Relaxed structures: AlBNP

In AlBNP, one B atom in 8 was replaced by Ga or Ge. All runs used one cell of 32 atoms, in which the atoms and the lattice relaxed.

AlBNP (Pmc21), relaxed in r2SCAN+SOC (our DFT code):
{"group": "Pmc2_1", "cell": {"a": 3.227, "b": 5.721, "c": 5.015}, "sites": [["Al", "2b", 0.5, 0.2212, 0.0557], ["B", "2a", 0, 0.381, 0.4664], ["N", "2a", 0, 0.3851, 0.137], ["P", "2b", 0.5, 0.1972, 0.5909]]}

Ga substituting for B in AlBNP (Pmc21), 1 in 8, relaxed in r2SCAN (our DFT code):
32
Lattice="0 5.7206 5.0683 0 -5.7757 5.1316 6.5279 -0.0275 5.0999" pbc="T T T"
Ga 0 2.07 2.655
N 0 -3.511 4.427
P 1.675 -1.132 4.6
N 0 2.099 4.634
Al 1.668 1.232 4.911
B 0 -2.108 5.205
B 3.265 -2.218 5.268
B 0 3.489 5.344
N 0 -2.031 6.799
N 3.231 -2.258 6.947
N 3.297 3.49 6.915
N 0 3.534 6.98
P 1.873 -4.777 7.107
P 4.655 0.971 7.076
P 1.607 1.134 7.242
Al 1.674 4.398 7.347
Al 1.638 -1.274 7.378
Al 4.854 -1.35 7.379
B 3.293 -3.593 7.842
B 0 2.18 7.836
B 3.234 2.155 7.81
N 3.25 -3.584 9.508
N 3.278 2.164 9.477
P 1.594 -1.226 9.739
P 4.853 -1.16 9.7
P 4.933 4.522 9.707
Al 4.897 -4.525 9.899
Al 1.631 1.224 9.867
Al 4.86 1.204 10.011
B 3.263 -2.246 10.368
P 4.92 1.106 12.342
Al 4.89 -1.302 12.478

Ga substituting for B in AlBNP (Pmc21), 1 in 8, relaxed in PBEsol (our DFT code):
32
Lattice="0 5.718 5.0453 0 -5.7747 5.1101 6.5211 -0.0284 5.0777" pbc="T T T"
Ga 0 2.066 2.636
N 0 -3.494 4.403
P 1.679 -1.133 4.585
N 0 2.103 4.614
Al 1.671 1.231 4.874
B 0 -2.107 5.178
B 3.26 -2.223 5.258
B 0 3.481 5.328
N 0 -2.036 6.76
N 3.224 -2.273 6.911
N 0 3.519 6.949
N 3.297 3.473 6.879
P 1.888 -4.783 7.084
P 4.633 0.963 7.052
P 1.604 1.136 7.213
Al 4.847 -1.357 7.34
Al 1.638 -1.272 7.341
Al 1.674 4.39 7.307
B 3.294 -3.584 7.819
B 0 2.184 7.807
B 3.227 2.162 7.786
N 3.271 2.178 9.429
N 3.25 -3.568 9.462
P 1.59 -1.229 9.707
P 4.843 -1.162 9.663
P 4.931 4.518 9.674
Al 1.627 1.222 9.821
Al 4.894 -4.524 9.853
Al 4.85 1.202 9.951
B 3.261 -2.251 10.336
P 4.917 1.108 12.291
Al 4.884 -1.301 12.419

Ga substituting for B in AlBNP (Pmc21), 1 in 8, relaxed in r2SCAN+SOC (our DFT code):
32
Lattice="0 5.7205 5.0684 0 -5.7753 5.1313 6.528 -0.0274 5.0998" pbc="T T T"
Ga 0 2.07 2.655
N 0 -3.511 4.427
P 1.675 -1.132 4.6
N 0 2.099 4.634
Al 1.668 1.232 4.911
B 0 -2.108 5.205
B 3.265 -2.218 5.268
B 0 3.489 5.344
N 0 -2.03 6.798
N 3.231 -2.258 6.946
N 3.297 3.49 6.915
N 0 3.534 6.98
P 1.873 -4.777 7.107
P 4.655 0.971 7.076
P 1.607 1.134 7.242
Al 1.674 4.398 7.347
Al 1.638 -1.274 7.377
Al 4.854 -1.35 7.378
B 3.294 -3.593 7.841
B 0 2.18 7.836
B 3.234 2.155 7.81
N 3.25 -3.584 9.508
N 3.278 2.164 9.477
P 1.594 -1.226 9.738
P 4.853 -1.159 9.7
P 4.934 4.522 9.707
Al 4.897 -4.524 9.899
Al 1.631 1.224 9.867
Al 4.86 1.205 10.011
B 3.263 -2.245 10.368
P 4.92 1.106 12.342
Al 4.89 -1.301 12.477

Ga substituting for B in AlBNP (Pmc21), 1 in 8, relaxed in LDA (CP2K):
32
Lattice="0 5.6708 5.0329 0 -5.7244 5.0945 6.4543 -0.0268 5.0637" pbc="T T T"
Ga 0 2.046 2.632
N 0 -3.471 4.386
P 1.659 -1.121 4.568
N 0 2.086 4.602
Al 1.653 1.219 4.875
B 3.227 -2.197 5.237
B 0 -2.083 5.16
B 0 3.464 5.31
N 0 -2.011 6.739
N 3.192 -2.247 6.888
N 0 3.498 6.927
N 3.262 3.45 6.858
P 4.587 0.955 7.024
P 1.867 -4.743 7.055
P 1.589 1.124 7.19
Al 1.62 -1.261 7.334
Al 4.796 -1.339 7.333
Al 1.658 4.358 7.302
B 3.26 -3.559 7.791
B 3.194 2.138 7.76
B 0 2.161 7.781
N 3.214 -3.541 9.431
N 3.24 2.156 9.4
P 4.795 -1.148 9.632
P 4.879 4.486 9.644
P 1.575 -1.212 9.675
Al 4.842 -4.485 9.834
Al 1.612 1.212 9.803
Al 4.802 1.193 9.938
B 3.227 -2.223 10.301
P 4.865 1.097 12.254
Al 4.834 -1.288 12.398

Ge substituting for B in AlBNP (Pmc21), 1 in 8, relaxed in r2SCAN (our DFT code):
32
Lattice="0 5.7903 5.0524 0 -5.8298 5.0975 6.4782 -0.0198 5.0749" pbc="T T T"
Ge 0 2.108 2.628
N 0 -3.531 4.403
P 1.658 -1.14 4.582
N 0 2.127 4.584
Al 1.676 1.224 4.902
B 3.24 -2.242 5.241
B 0 -2.131 5.159
B 0 3.536 5.309
N 0 -2.055 6.788
N 3.211 -2.276 6.918
N 3.267 3.534 6.895
N 0 3.559 6.942
P 4.62 0.997 7.043
P 1.858 -4.813 7.065
P 1.6 1.15 7.215
Al 4.829 -1.341 7.328
Al 1.648 -1.24 7.34
Al 1.649 4.469 7.306
B 3.262 -3.597 7.808
B 0 2.226 7.801
B 3.216 2.213 7.785
N 3.252 2.21 9.44
N 3.226 -3.6 9.463
P 1.59 -1.223 9.701
P 4.821 -1.16 9.657
P 4.888 4.587 9.678
Al 4.866 -4.581 9.821
Al 1.612 1.229 9.798
Al 4.802 1.204 9.977
B 3.238 -2.262 10.316
P 4.878 1.13 12.29
Al 4.83 -1.259 12.415

Ge substituting for B in AlBNP (Pmc21), 1 in 8, relaxed in PBEsol (our DFT code):
32
Lattice="0 5.7935 5.0277 0 -5.8361 5.0759 6.4665 -0.0213 5.0518" pbc="T T T"
Ge 0 2.103 2.605
N 0 -3.52 4.381
P 1.659 -1.144 4.567
N 0 2.134 4.562
Al 1.679 1.222 4.862
B 0 -2.135 5.137
B 3.232 -2.251 5.229
B 0 3.527 5.289
N 0 -2.063 6.749
N 3.202 -2.293 6.881
N 0 3.545 6.908
N 3.264 3.522 6.857
P 1.879 -4.825 7.043
P 4.588 0.99 7.019
P 1.595 1.154 7.184
Al 4.82 -1.348 7.289
Al 1.647 -1.238 7.302
Al 1.646 4.467 7.265
B 3.261 -3.59 7.783
B 0 2.231 7.772
B 3.205 2.224 7.759
N 3.225 -3.588 9.416
N 3.241 2.227 9.392
P 4.808 -1.165 9.619
P 4.882 4.585 9.643
P 1.584 -1.23 9.667
Al 4.859 -4.59 9.774
Al 1.607 1.224 9.75
Al 4.788 1.201 9.914
B 3.234 -2.272 10.281
P 4.872 1.133 12.236
Al 4.82 -1.259 12.354

Ge substituting for B in AlBNP (Pmc21), 1 in 8, relaxed in r2SCAN+SOC (our DFT code):
32
Lattice="0 5.7888 5.0529 0 -5.8287 5.0983 6.4782 -0.0199 5.0756" pbc="T T T"
Ge 0 2.109 2.629
N 0 -3.53 4.403
P 1.658 -1.14 4.582
N 0 2.126 4.586
Al 1.676 1.224 4.903
B 3.24 -2.242 5.242
B 0 -2.13 5.159
B 0 3.534 5.31
N 0 -2.053 6.788
N 3.211 -2.276 6.918
N 3.267 3.533 6.896
N 0 3.558 6.943
P 4.621 0.997 7.044
P 1.857 -4.812 7.066
P 1.6 1.149 7.216
Al 4.829 -1.341 7.329
Al 1.648 -1.24 7.341
Al 1.649 4.468 7.307
B 3.262 -3.597 7.809
B 0 2.225 7.802
B 3.217 2.212 7.786
N 3.252 2.209 9.441
N 3.226 -3.6 9.464
P 1.59 -1.223 9.702
P 4.82 -1.16 9.658
P 4.888 4.586 9.679
Al 4.866 -4.58 9.822
Al 1.612 1.229 9.8
Al 4.802 1.204 9.978
B 3.238 -2.262 10.317
P 4.878 1.129 12.292
Al 4.83 -1.259 12.416

Ge substituting for B in AlBNP (Pmc21), 1 in 8, relaxed in LDA (CP2K):
32
Lattice="0 5.7453 5.0119 0 -5.7838 5.0557 6.3989 -0.0192 5.0338" pbc="T T T"
Ge 0 2.087 2.599
N 0 -3.496 4.359
P 1.638 -1.132 4.549
N 0 2.121 4.532
Al 1.659 1.212 4.856
B 0 -2.115 5.118
B 3.199 -2.224 5.205
B 0 3.51 5.263
N 0 -2.05 6.729
N 3.227 3.499 6.832
N 3.171 -2.266 6.853
N 0 3.523 6.878
P 1.847 -4.778 7.013
P 4.552 0.986 6.991
P 1.58 1.143 7.154
Al 4.77 -1.329 7.277
Al 1.629 -1.226 7.287
Al 1.629 4.435 7.255
B 3.226 -3.564 7.749
B 0 2.208 7.738
B 3.173 2.2 7.727
N 3.19 -3.56 9.379
N 3.209 2.204 9.357
P 1.571 -1.21 9.626
P 4.761 -1.151 9.583
P 4.828 4.554 9.605
Al 4.807 -4.55 9.747
Al 1.592 1.215 9.725
Al 4.74 1.193 9.889
B 3.2 -2.243 10.239
P 4.819 1.123 12.188
Al 4.77 -1.245 12.321
